Crystal record: Hg7S6Se (Imm2)

Hg7S6Se was modelled from Zn7S6Se (Imm2; itself made from ZnS by substitution) by replacing Zn by Hg.

r2SCAN: meta-GGA DFT (VASP), gave the structure
HSE06: hybrid DFT (VASP), at the r2SCAN geometry
PBEsol: plane-wave DFT (VASP), relaxed for itself
PET-OMat-S: machine-learned potential, relaxed for itself

Computing times, on virtual CPUs of a shared Intel Xeon server
Method | k-points | One run
r2SCAN (VASP) | 6×6×6 | 4 min on 16 CPUs
PBEsol (VASP) | 6×6×6 | 2.9 min on 4 CPUs
LAK (VASP) | 6×6×6 | 24 min on 8 CPUs
HSE06 (VASP) | 3×3×3 | 6.8 min on 16 CPUs
PET-OMat-S | n/a | under 1 s on 1 CPU
One run is the wall time to compute the 14-atom cell from scratch, at fixed geometry with those k-points, plus any analysis of its bands, orbitals and charges, which differs between methods.

Spin-orbit coupling is left out of the properties listed below, though the crystal holds Hg. The formation energy's elemental references include the S8 molecule.

The crystal is orthorhombic (Imm2). Its primitive cell in POSCAR format:
Hg7S6Se
1.0
0 -4.2234 0
0 0 5.9722
-14.7871 2.1117 2.9861
S Hg Se
6 7 1
Direct
0.8549 0.8956 0.7098
0.4267 0.3216 0.8534
0.5733 0.175 0.1466
0.1451 0.6054 0.2902
0.714 0.0372 0.4279
0.286 0.4651 0.5721
0.3571 0.6481 0.7143
0.9252 0.0753 0.8505
0.5 0.4777 0
0.0748 0.9258 0.1495
0.6429 0.3623 0.2857
0.2161 0.7891 0.4321
0.7839 0.2212 0.5679
0 0.7505 0

At 0 K, PET-OMat-S finds no imaginary vibration in a supercell of 56 atoms.

Band gap (eV): r2SCAN gives 0.00, HSE06 gives 0.24, PBEsol gives 0.00
Formation energy (eV/atom): r2SCAN gives −0.199, PBEsol gives −0.177, PET-OMat-S gives −0.132
Volume per atom (Å³): r2SCAN gives 26.64, PBEsol gives 25.99, PET-OMat-S gives 27.51
Bulk modulus (GPa): PET-OMat-S gives 47

It has no band gap in r2SCAN. The force field Stillinger-Weber disagrees on the bulk modulus, giving 66 GPa.